Relaxed structures: Cd3HgTe4

In Cd3HgTe4, one Te atom in 16 (site 4 of 4) was replaced by Cl, Sb or Bi. All runs used one cell of 32 atoms, in which the atoms and the lattice relaxed.

Cd3HgTe4 (R3m), relaxed in PBEsol (VASP):
{"group": "R3m", "cell": {"a": 4.598, "c": 44.971}, "sites": [["Cd", "3a", 0, 0, 0.2499], ["Cd", "3a", 0, 0, 0.5], ["Cd", "3a", 0, 0, 0.75], ["Hg", "3a", 0, 0, 0], ["Te", "3a", 0, 0, 0.0627], ["Te", "3a", 0, 0, 0.3124], ["Te", "3a", 0, 0, 0.5625], ["Te", "3a", 0, 0, 0.8126]]}

Cd3HgTe4 (R3m), relaxed in r2SCAN+rVV10 (VASP):
{"group": "R3m", "cell": {"a": 4.619, "c": 45.182}, "sites": [["Cd", "3a", 0, 0, 0.2499], ["Cd", "3a", 0, 0, 0.5], ["Cd", "3a", 0, 0, 0.7499], ["Hg", "3a", 0, 0, 0], ["Te", "3a", 0, 0, 0.0627], ["Te", "3a", 0, 0, 0.3124], ["Te", "3a", 0, 0, 0.5625], ["Te", "3a", 0, 0, 0.8126]]}

Cl substituting for Te (site 4 of 4) in Cd3HgTe4 (R3m), 1 in 16, relaxed in PBEsol (VASP):
{"group": "R3m", "cell": {"a": 9.215, "c": 44.979}, "sites": [["Cd", "3a", 0, 0, 0.2503], ["Cd", "3a", 0, 0, 0.4999], ["Cd", "3a", 0, 0, 0.7488], ["Cd", "9b", 0.0001, 0.5001, 0.4998], ["Cd", "9b", 0.0009, 0.5004, 0.7507], ["Cd", "9b", 0.0009, 0.5004, 0.2496], ["Cl", "3a", 0, 0, 0.6916], ["Hg", "3a", 0, 0, 0.9986], ["Hg", "9b", 0.0134, 0.5067, 0.0002], ["Te", "3a", 0, 0, 0.1871], ["Te", "3a", 0, 0, 0.4373], ["Te", "3a", 0, 0, 0.9364], ["Te", "9b", 0, 0.5, 0.187], ["Te", "9b", 0.0024, 0.5012, 0.437], ["Te", "9b", 0.0057, 0.5028, 0.6882], ["Te", "9b", 0.1678, 0.3356, 0.2708]]}

Cl substituting for Te (site 4 of 4) in Cd3HgTe4 (R3m), 1 in 16, relaxed in r2SCAN+rVV10 (VASP):
{"group": "R3m", "cell": {"a": 9.256, "c": 45.154}, "sites": [["Cd", "3a", 0, 0, 0.2507], ["Cd", "3a", 0, 0, 0.5002], ["Cd", "3a", 0, 0, 0.7495], ["Cd", "9b", 0.0001, 0.5, 0.5002], ["Cd", "9b", 0.167, 0.334, 0.5829], ["Cd", "9b", 0.1673, 0.3345, 0.0837], ["Cl", "3a", 0, 0, 0.3079], ["Hg", "3a", 0, 0, 0.0015], ["Hg", "9b", 0.1718, 0.3436, 0.3329], ["Te", "3a", 0, 0, 0.0638], ["Te", "3a", 0, 0, 0.5629], ["Te", "3a", 0, 0, 0.8128], ["Te", "9b", 0.0025, 0.5012, 0.0625], ["Te", "9b", 0.1667, 0.3334, 0.1463], ["Te", "9b", 0.1676, 0.3352, 0.8964], ["Te", "9b", 0.1694, 0.3388, 0.6454]]}

Sb substituting for Te (site 4 of 4) in Cd3HgTe4 (R3m), 1 in 16, spin-polarized, relaxed in PBEsol (VASP):
{"group": "R3m", "cell": {"a": 9.162, "c": 45.162}, "sites": [["Cd", "3a", 0, 0, 0.2487], ["Cd", "3a", 0, 0, 0.5003], ["Cd", "3a", 0, 0, 0.7501], ["Cd", "9b", 0.0001, 0.5, 0.2508], ["Cd", "9b", 0.001, 0.5005, 0.5001], ["Cd", "9b", 0.0016, 0.5008, 0.7502], ["Hg", "3a", 0, 0, 0.9983], ["Hg", "9b", 0.0183, 0.5091, 0.0003], ["Sb", "3a", 0, 0, 0.3097], ["Te", "3a", 0, 0, 0.0616], ["Te", "3a", 0, 0, 0.5627], ["Te", "3a", 0, 0, 0.8122], ["Te", "9b", 0.0002, 0.5001, 0.8126], ["Te", "9b", 0.0026, 0.5013, 0.5622], ["Te", "9b", 0.0051, 0.5026, 0.3132], ["Te", "9b", 0.1668, 0.3336, 0.3961]]}

Sb substituting for Te (site 4 of 4) in Cd3HgTe4 (R3m), 1 in 16, spin-polarized, relaxed in r2SCAN+rVV10 (VASP):
{"group": "R3m", "cell": {"a": 9.199, "c": 45.411}, "sites": [["Cd", "3a", 0, 0, 0.2501], ["Cd", "3a", 0, 0, 0.4998], ["Cd", "3a", 0, 0, 0.752], ["Cd", "9b", 0.1672, 0.3343, 0.0823], ["Cd", "9b", 0.1674, 0.3348, 0.8332], ["Cd", "9b", 0.1683, 0.3365, 0.5831], ["Hg", "3a", 0, 0, 0.0025], ["Hg", "9b", 0.1777, 0.3554, 0.3327], ["Sb", "3a", 0, 0, 0.691], ["Te", "3a", 0, 0, 0.188], ["Te", "3a", 0, 0, 0.4374], ["Te", "3a", 0, 0, 0.9388], ["Te", "9b", 0.1668, 0.3337, 0.2704], ["Te", "9b", 0.1669, 0.3339, 0.5207], ["Te", "9b", 0.1685, 0.337, 0.7711], ["Te", "9b", 0.1699, 0.3398, 0.02]]}

Bi substituting for Te (site 4 of 4) in Cd3HgTe4 (R3m), 1 in 16, spin-polarized, relaxed in PBEsol (VASP):
{"group": "R3m", "cell": {"a": 9.172, "c": 45.362}, "sites": [["Bi", "3a", 0, 0, 0.3083], ["Cd", "3a", 0, 0, 0.2456], ["Cd", "3a", 0, 0, 0.5003], ["Cd", "3a", 0, 0, 0.7503], ["Cd", "9b", 0.0014, 0.5007, 0.2509], ["Cd", "9b", 0.0016, 0.5008, 0.4999], ["Cd", "9b", 0.0028, 0.5014, 0.7505], ["Hg", "3a", 0, 0, 0.9984], ["Hg", "9b", 0.0125, 0.5063, 0.0014], ["Te", "3a", 0, 0, 0.0616], ["Te", "3a", 0, 0, 0.5625], ["Te", "3a", 0, 0, 0.8121], ["Te", "9b", 0.0004, 0.5002, 0.8127], ["Te", "9b", 0.0044, 0.5022, 0.313], ["Te", "9b", 0.0055, 0.5027, 0.5619], ["Te", "9b", 0.1667, 0.3334, 0.3967]]}

Bi substituting for Te (site 4 of 4) in Cd3HgTe4 (R3m), 1 in 16, spin-polarized, relaxed in r2SCAN+rVV10 (VASP):
{"group": "R3m", "cell": {"a": 9.209, "c": 45.569}, "sites": [["Bi", "3a", 0, 0, 0.6928], ["Cd", "3a", 0, 0, 0.25], ["Cd", "3a", 0, 0, 0.5], ["Cd", "3a", 0, 0, 0.7558], ["Cd", "9b", 0.1679, 0.3358, 0.8333], ["Cd", "9b", 0.1681, 0.3362, 0.082], ["Cd", "9b", 0.1692, 0.3384, 0.5828], ["Hg", "3a", 0, 0, 0.0029], ["Hg", "9b", 0.176, 0.3519, 0.3315], ["Te", "3a", 0, 0, 0.1881], ["Te", "3a", 0, 0, 0.4377], ["Te", "3a", 0, 0, 0.9391], ["Te", "9b", 0.1671, 0.3342, 0.2697], ["Te", "9b", 0.1671, 0.3343, 0.5206], ["Te", "9b", 0.1699, 0.3398, 0.0199], ["Te", "9b", 0.1703, 0.3406, 0.7714]]}
